Relaxed structures: B5PAs2Sb2

In B5PAs2Sb2, every As atom was replaced by N or Bi. Each began in the structure of B5PAs2Sb2, and the atoms and the lattice relaxed within its symmetry.

B5PAs2Sb2 (Imm2), relaxed in PBEsol (VASP):
{"group": "Imm2", "cell": {"a": 3.464, "b": 3.467, "c": 24.673}, "sites": [["As", "2b", 0, 0.5, 0.3947], ["As", "2b", 0, 0.5, 0.6008], ["B", "2a", 0, 0, 0.1478], ["B", "2a", 0, 0, 0.3465], ["B", "2a", 0, 0, 0.5537], ["B", "2a", 0, 0, 0.7604], ["B", "2a", 0, 0, 0.9417], ["P", "2b", 0, 0.5, 0.8029], ["Sb", "2b", 0, 0.5, 0.2038], ["Sb", "2b", 0, 0.5, 0.9977]]}

B5PAs2Sb2 (Imm2), relaxed in MS2 (VASP):
{"group": "Imm2", "cell": {"a": 3.463, "b": 3.464, "c": 24.706}, "sites": [["As", "2a", 0, 0, 0.3948], ["As", "2a", 0, 0, 0.6007], ["B", "2b", 0, 0.5, 0.1478], ["B", "2b", 0, 0.5, 0.3465], ["B", "2b", 0, 0.5, 0.5537], ["B", "2b", 0, 0.5, 0.7603], ["B", "2b", 0, 0.5, 0.9417], ["P", "2a", 0, 0, 0.803], ["Sb", "2a", 0, 0, 0.2037], ["Sb", "2a", 0, 0, 0.9977]]}

B5PAs2Sb2 (Imm2), relaxed in mBEEF (VASP):
{"group": "Imm2", "cell": {"a": 3.465, "b": 3.466, "c": 24.689}, "sites": [["As", "2b", 0, 0.5, 0.3949], ["As", "2b", 0, 0.5, 0.6007], ["B", "2a", 0, 0, 0.1478], ["B", "2a", 0, 0, 0.3467], ["B", "2a", 0, 0, 0.5536], ["B", "2a", 0, 0, 0.76], ["B", "2a", 0, 0, 0.9419], ["P", "2b", 0, 0.5, 0.8029], ["Sb", "2b", 0, 0.5, 0.2036], ["Sb", "2b", 0, 0.5, 0.9978]]}

B5PAs2Sb2 (Imm2), relaxed in BLYP (SIESTA):
{"group": "Imm2", "cell": {"a": 3.57, "b": 3.572, "c": 25.392}, "sites": [["As", "2b", 0, 0.5, 0.3949], ["As", "2b", 0, 0.5, 0.6007], ["B", "2a", 0, 0, 0.1484], ["B", "2a", 0, 0, 0.3466], ["B", "2a", 0, 0, 0.5531], ["B", "2a", 0, 0, 0.7596], ["B", "2a", 0, 0, 0.9424], ["P", "2b", 0, 0.5, 0.8028], ["Sb", "2b", 0, 0.5, 0.2037], ["Sb", "2b", 0, 0.5, 0.9978]]}

B5PN2Sb2 (Imm2), unstable to distortion according to a learned potential, relaxed in PBEsol (VASP):
{"group": "Imm2", "cell": {"a": 3.148, "b": 3.154, "c": 22.825}, "sites": [["B", "2b", 0, 0.5, 0.1398], ["B", "2b", 0, 0.5, 0.368], ["B", "2b", 0, 0.5, 0.5692], ["B", "2b", 0, 0.5, 0.7368], ["B", "2b", 0, 0.5, 0.9369], ["N", "2a", 0, 0, 0.4022], ["N", "2a", 0, 0, 0.6033], ["P", "2a", 0, 0, 0.1895], ["Sb", "2a", 0, 0, 0.0027], ["Sb", "2a", 0, 0, 0.8016]]}

B5PN2Sb2 (Imm2), unstable to distortion according to a learned potential, relaxed in mBEEF (VASP):
{"group": "Imm2", "cell": {"a": 3.162, "b": 3.173, "c": 22.792}, "sites": [["B", "2a", 0, 0, 0.1334], ["B", "2a", 0, 0, 0.3594], ["B", "2a", 0, 0, 0.5619], ["B", "2a", 0, 0, 0.763], ["B", "2a", 0, 0, 0.9323], ["N", "2b", 0, 0.5, 0.3966], ["N", "2b", 0, 0.5, 0.5979], ["P", "2b", 0, 0.5, 0.8099], ["Sb", "2b", 0, 0.5, 0.1984], ["Sb", "2b", 0, 0.5, 0.9972]]}

B5PN2Sb2 (Imm2), unstable to distortion according to a learned potential, relaxed in BLYP (SIESTA):
{"group": "Imm2", "cell": {"a": 3.247, "b": 3.26, "c": 23.32}, "sites": [["B", "2b", 0, 0.5, 0.1342], ["B", "2b", 0, 0.5, 0.359], ["B", "2b", 0, 0.5, 0.561], ["B", "2b", 0, 0.5, 0.7625], ["B", "2b", 0, 0.5, 0.9333], ["N", "2a", 0, 0, 0.3968], ["N", "2a", 0, 0, 0.5979], ["P", "2a", 0, 0, 0.8099], ["Sb", "2a", 0, 0, 0.1982], ["Sb", "2a", 0, 0, 0.9972]]}

B5PBi2Sb2 (Imm2), relaxed in PBEsol (VASP):
{"group": "Imm2", "cell": {"a": 3.649, "b": 3.652, "c": 26.019}, "sites": [["B", "2a", 0, 0, 0.1576], ["B", "2a", 0, 0, 0.3374], ["B", "2a", 0, 0, 0.5481], ["B", "2a", 0, 0, 0.7592], ["B", "2a", 0, 0, 0.9476], ["Bi", "2b", 0, 0.5, 0.3929], ["Bi", "2b", 0, 0.5, 0.6028], ["P", "2b", 0, 0.5, 0.7988], ["Sb", "2b", 0, 0.5, 0.2077], ["Sb", "2b", 0, 0.5, 0.9978]]}

B5PBi2Sb2 (Imm2), relaxed in MS2 (VASP):
{"group": "Imm2", "cell": {"a": 3.649, "b": 3.655, "c": 26.147}, "sites": [["B", "2b", 0, 0.5, 0.1579], ["B", "2b", 0, 0.5, 0.3373], ["B", "2b", 0, 0.5, 0.5478], ["B", "2b", 0, 0.5, 0.7589], ["B", "2b", 0, 0.5, 0.9482], ["Bi", "2a", 0, 0, 0.3932], ["Bi", "2a", 0, 0, 0.6027], ["P", "2a", 0, 0, 0.7986], ["Sb", "2a", 0, 0, 0.2074], ["Sb", "2a", 0, 0, 0.9979]]}

B5PBi2Sb2 (Imm2), relaxed in mBEEF (VASP):
{"group": "Imm2", "cell": {"a": 3.652, "b": 3.657, "c": 26.102}, "sites": [["B", "2a", 0, 0, 0.1573], ["B", "2a", 0, 0, 0.3382], ["B", "2a", 0, 0, 0.5481], ["B", "2a", 0, 0, 0.7585], ["B", "2a", 0, 0, 0.948], ["Bi", "2b", 0, 0.5, 0.3935], ["Bi", "2b", 0, 0.5, 0.6026], ["P", "2b", 0, 0.5, 0.7987], ["Sb", "2b", 0, 0.5, 0.2071], ["Sb", "2b", 0, 0.5, 0.998]]}

B5PBi2Sb2 (Imm2), relaxed in BLYP (SIESTA):
{"group": "Imm2", "cell": {"a": 3.773, "b": 3.778, "c": 26.941}, "sites": [["B", "2a", 0, 0, 0.1576], ["B", "2a", 0, 0, 0.3383], ["B", "2a", 0, 0, 0.5479], ["B", "2a", 0, 0, 0.7581], ["B", "2a", 0, 0, 0.9482], ["Bi", "2b", 0, 0.5, 0.3934], ["Bi", "2b", 0, 0.5, 0.6027], ["P", "2b", 0, 0.5, 0.7986], ["Sb", "2b", 0, 0.5, 0.2072], ["Sb", "2b", 0, 0.5, 0.998]]}
